Relaxed structures: Pt2Cu3Ga2

A uniaxial stress strained Pt2Cu3Ga2 along [0001]. Positive strain is tensile. The atoms and the rest of the lattice relaxed, so that the only stress is the imposed one.

Pt2Cu3Ga2 (R3m), relaxed in PBEsol (VASP):
{"group": "R3m", "cell": {"a": 2.765, "c": 43.244}, "sites": [["Cu", "3a", 0, 0, 0.0018], ["Cu", "3a", 0, 0, 0.4282], ["Cu", "3a", 0, 0, 0.5717], ["Ga", "3a", 0, 0, 0.1412], ["Ga", "3a", 0, 0, 0.7145], ["Pt", "3a", 0, 0, 0.2864], ["Pt", "3a", 0, 0, 0.8563]]}

Pt2Cu3Ga2 (R3m), -1.5% uniaxial strain along [0001], relaxed in r2SCAN (VASP):
{"group": "R3m", "cell": {"a": 2.8, "c": 42.638}, "sites": [["Cu", "3a", 0, 0, 0.002], ["Cu", "3a", 0, 0, 0.4282], ["Cu", "3a", 0, 0, 0.5716], ["Ga", "3a", 0, 0, 0.1412], ["Ga", "3a", 0, 0, 0.7145], ["Pt", "3a", 0, 0, 0.2864], ["Pt", "3a", 0, 0, 0.856]]}

Pt2Cu3Ga2 (R3m), -1.5% uniaxial strain along [0001], relaxed in PBEsol (VASP):
{"group": "R3m", "cell": {"a": 2.779, "c": 42.598}, "sites": [["Cu", "3a", 0, 0, 0.0019], ["Cu", "3a", 0, 0, 0.4282], ["Cu", "3a", 0, 0, 0.5717], ["Ga", "3a", 0, 0, 0.1411], ["Ga", "3a", 0, 0, 0.7145], ["Pt", "3a", 0, 0, 0.2864], ["Pt", "3a", 0, 0, 0.8562]]}

Pt2Cu3Ga2 (R3m), +1.5% uniaxial strain along [0001], relaxed in r2SCAN (VASP):
{"group": "R3m", "cell": {"a": 2.772, "c": 43.936}, "sites": [["Cu", "3a", 0, 0, 0.4284], ["Cu", "3a", 0, 0, 0.5717], ["Cu", "3a", 0, 0, 0.9983], ["Ga", "3a", 0, 0, 0.2855], ["Ga", "3a", 0, 0, 0.8586], ["Pt", "3a", 0, 0, 0.1439], ["Pt", "3a", 0, 0, 0.7136]]}

Pt2Cu3Ga2 (R3m), +1.5% uniaxial strain along [0001], relaxed in PBEsol (VASP):
{"group": "R3m", "cell": {"a": 2.752, "c": 43.895}, "sites": [["Cu", "3a", 0, 0, 0.0016], ["Cu", "3a", 0, 0, 0.4282], ["Cu", "3a", 0, 0, 0.5717], ["Ga", "3a", 0, 0, 0.1413], ["Ga", "3a", 0, 0, 0.7144], ["Pt", "3a", 0, 0, 0.2864], ["Pt", "3a", 0, 0, 0.8564]]}

Pt2Cu3Ga2 (R3m), +3% uniaxial strain along [0001], relaxed in r2SCAN (VASP):
{"group": "R3m", "cell": {"a": 2.759, "c": 44.586}, "sites": [["Cu", "3a", 0, 0, 0.0016], ["Cu", "3a", 0, 0, 0.4283], ["Cu", "3a", 0, 0, 0.5717], ["Ga", "3a", 0, 0, 0.1415], ["Ga", "3a", 0, 0, 0.7145], ["Pt", "3a", 0, 0, 0.2864], ["Pt", "3a", 0, 0, 0.8562]]}

Pt2Cu3Ga2 (R3m), +3% uniaxial strain along [0001], relaxed in PBEsol (VASP):
{"group": "R3m", "cell": {"a": 2.74, "c": 44.544}, "sites": [["Cu", "3a", 0, 0, 0.4283], ["Cu", "3a", 0, 0, 0.5718], ["Cu", "3a", 0, 0, 0.9986], ["Ga", "3a", 0, 0, 0.2856], ["Ga", "3a", 0, 0, 0.8585], ["Pt", "3a", 0, 0, 0.1435], ["Pt", "3a", 0, 0, 0.7137]]}

Pt2Cu3Ga2 (R3m), +3% uniaxial strain along [0001], other dimensions held, relaxed in r2SCAN (VASP):
{"group": "R3m", "cell": {"a": 2.785, "c": 44.586}, "sites": [["Cu", "3a", 0, 0, 0.4284], ["Cu", "3a", 0, 0, 0.5716], ["Cu", "3a", 0, 0, 0.9986], ["Ga", "3a", 0, 0, 0.2856], ["Ga", "3a", 0, 0, 0.8583], ["Pt", "3a", 0, 0, 0.1438], ["Pt", "3a", 0, 0, 0.7138]]}

Pt2Cu3Ga2 (R3m), +3% uniaxial strain along [0001], other dimensions held, relaxed in PBEsol (VASP):
{"group": "R3m", "cell": {"a": 2.765, "c": 44.544}, "sites": [["Cu", "3a", 0, 0, 0.4283], ["Cu", "3a", 0, 0, 0.5717], ["Cu", "3a", 0, 0, 0.9988], ["Ga", "3a", 0, 0, 0.2857], ["Ga", "3a", 0, 0, 0.8583], ["Pt", "3a", 0, 0, 0.1435], ["Pt", "3a", 0, 0, 0.7138]]}
